Relaxed structures: InAlS2

In InAlS2, a fraction x of the Al atoms was replaced by Ga. Every composition used one cell of 8 atoms with 2 of these sites, and the atoms and the lattice relaxed.

InAlS2 (C2), relaxed in LDA (GPAW):
{"group": "C2", "cell": {"a": 10.671, "b": 5.723, "c": 6.63, "beta": 113.48}, "sites": [["Al", "2a", 0, 0.4272, 0], ["Al", "2a", 0, 0.9266, 0], ["In", "4c", 0.1661, 0.099, 0.6248], ["S", "4c", 0.049, 0.6771, 0.2823], ["S", "4c", 0.1748, 0.1793, 0.0598]]}

In2AlGaS4 (C2), relaxed in PBEsol (our DFT code):
{"group": "C2", "cell": {"a": 10.722, "b": 5.864, "c": 7.071, "beta": 111.79}, "sites": [["Al", "2a", 0, 0.9422, 0], ["Ga", "2a", 0, 0.445, 0], ["In", "4c", 0.1676, 0.0483, 0.6444], ["S", "4c", 0.0499, 0.6971, 0.2646], ["S", "4c", 0.1712, 0.1933, 0.0414]]}

In2AlGaS4 (C2), relaxed in LDA (GPAW):
{"group": "C2", "cell": {"a": 10.536, "b": 5.799, "c": 6.662, "beta": 112.46}, "sites": [["Al", "2a", 0, 0.9322, 0], ["Ga", "2a", 0, 0.4327, 0], ["In", "4c", 0.1669, 0.0814, 0.6265], ["S", "4c", 0.0498, 0.6877, 0.2815], ["S", "4c", 0.1772, 0.1806, 0.0548]]}

In2AlGaS4 (C2), relaxed in r2SCAN (our DFT code) (doubtful: this method may have relaxed the cell to another structure than the given one):
{"group": "C2", "cell": {"a": 10.774, "b": 5.897, "c": 7.056, "beta": 107.84}, "sites": [["Al", "2a", 0, 0.9057, 0], ["Ga", "2a", 0, 0.4099, 0], ["In", "4c", 0.1739, 0.1586, 0.6295], ["S", "4c", 0.0453, 0.661, 0.2584], ["S", "4c", 0.1647, 0.1549, 0.0241]]}

InGaS2 (C2), relaxed in LDA (GPAW):
{"group": "C2", "cell": {"a": 10.448, "b": 5.871, "c": 6.652, "beta": 111.64}, "sites": [["Ga", "2a", 0, 0.4356, 0], ["Ga", "2a", 0, 0.9348, 0], ["In", "4c", 0.1677, 0.0729, 0.6259], ["S", "4c", 0.0495, 0.6862, 0.2823], ["S", "4c", 0.1788, 0.188, 0.0512]]}
